Relaxed structures: FeGe

In FeGe, every Fe atom was replaced by Co or Ru. Each began in the structure of FeGe, and the atoms and the lattice relaxed within its symmetry.

FeGe (P6/mmm), spin-polarized, relaxed in r2SCAN-L (VASP):
{"group": "P6/mmm", "cell": {"a": 4.942, "c": 4.04}, "sites": [["Fe", "3f", 0, 0.5, 0], ["Ge", "1a", 0, 0, 0], ["Ge", "2d", "1/3", "2/3", 0.5]]}

FeGe (P6/mmm), spin-polarized, relaxed in r2SCAN+rVV10 (VASP):
{"group": "P6/mmm", "cell": {"a": 4.982, "c": 4.104}, "sites": [["Fe", "3f", 0, 0.5, 0], ["Ge", "1a", 0, 0, 0], ["Ge", "2d", "1/3", "2/3", 0.5]]}

FeGe (P6/mmm), spin-polarized, relaxed in HISS (our DFT code):
{"group": "P6/mmm", "cell": {"a": 5.096, "c": 4.219}, "sites": [["Fe", "3f", 0, 0.5, 0], ["Ge", "1a", 0, 0, 0], ["Ge", "2d", "1/3", "2/3", 0.5]]}

CoGe (P6/mmm), unstable to distortion according to a learned potential, relaxed in r2SCAN-L (VASP):
{"group": "P6/mmm", "cell": {"a": 4.955, "c": 3.855}, "sites": [["Co", "3f", 0, 0.5, 0], ["Ge", "1a", 0, 0, 0], ["Ge", "2d", "1/3", "2/3", 0.5]]}

CoGe (P6/mmm), unstable to distortion according to a learned potential, relaxed in r2SCAN+rVV10 (VASP):
{"group": "P6/mmm", "cell": {"a": 4.92, "c": 3.83}, "sites": [["Co", "3f", 0, 0.5, 0], ["Ge", "1a", 0, 0, 0], ["Ge", "2d", "1/3", "2/3", 0.5]]}

CoGe (P6/mmm), unstable to distortion according to a learned potential, relaxed in HSE06 (our DFT code):
{"group": "P6/mmm", "cell": {"a": 4.919, "c": 3.801}, "sites": [["Co", "3f", 0, 0.5, 0], ["Ge", "1a", 0, 0, 0], ["Ge", "2d", "1/3", "2/3", 0.5]]}

CoGe (P6/mmm), unstable to distortion according to a learned potential, relaxed in HISS (our DFT code):
{"group": "P6/mmm", "cell": {"a": 4.889, "c": 3.771}, "sites": [["Co", "3f", 0, 0.5, 0], ["Ge", "1a", 0, 0, 0], ["Ge", "2d", "1/3", "2/3", 0.5]]}

RuGe (P6/mmm), unstable to distortion according to a learned potential, relaxed in r2SCAN-L (VASP):
{"group": "P6/mmm", "cell": {"a": 5.429, "c": 3.97}, "sites": [["Ge", "1a", 0, 0, 0], ["Ge", "2d", "1/3", "2/3", 0.5], ["Ru", "3f", 0, 0.5, 0]]}

RuGe (P6/mmm), unstable to distortion according to a learned potential, relaxed in r2SCAN+rVV10 (VASP):
{"group": "P6/mmm", "cell": {"a": 5.386, "c": 3.937}, "sites": [["Ge", "1a", 0, 0, 0], ["Ge", "2d", "1/3", "2/3", 0.5], ["Ru", "3f", 0, 0.5, 0]]}

RuGe (P6/mmm), unstable to distortion according to a learned potential, relaxed in HISS (our DFT code):
{"group": "P6/mmm", "cell": {"a": 5.325, "c": 3.942}, "sites": [["Ge", "1a", 0, 0, 0], ["Ge", "2d", "1/3", "2/3", 0.5], ["Ru", "3f", 0, 0.5, 0]]}

RuGe (P6/mmm), held on the lattice of FeGe, spin-polarized, relaxed in r2SCAN-L (VASP) (doubtful):
{"group": "P6/mmm", "cell": {"a": 4.945, "c": 4.036}, "sites": [["Ge", "1a", 0, 0, 0], ["Ge", "2d", "1/3", "2/3", 0.5], ["Ru", "3f", 0, 0.5, 0]]}

RuGe (P6/mmm), held on the lattice of FeGe, spin-polarized, relaxed in r2SCAN+rVV10 (VASP):
{"group": "P6/mmm", "cell": {"a": 4.982, "c": 4.104}, "sites": [["Ge", "1a", 0, 0, 0], ["Ge", "2d", "1/3", "2/3", 0.5], ["Ru", "3f", 0, 0.5, 0]]}

RuGe (P6/mmm), held on the lattice of FeGe, spin-polarized, relaxed in HSE06 (our DFT code):
{"group": "P6/mmm", "cell": {"a": 5.07, "c": 4.202}, "sites": [["Ge", "1a", 0, 0, 0], ["Ge", "2d", "1/3", "2/3", 0.5], ["Ru", "3f", 0, 0.5, 0]]}

RuGe (P6/mmm), held on the lattice of FeGe, spin-polarized, relaxed in HISS (our DFT code):
{"group": "P6/mmm", "cell": {"a": 5.097, "c": 4.218}, "sites": [["Ge", "1a", 0, 0, 0], ["Ge", "2d", "1/3", "2/3", 0.5], ["Ru", "3f", 0, 0.5, 0]]}
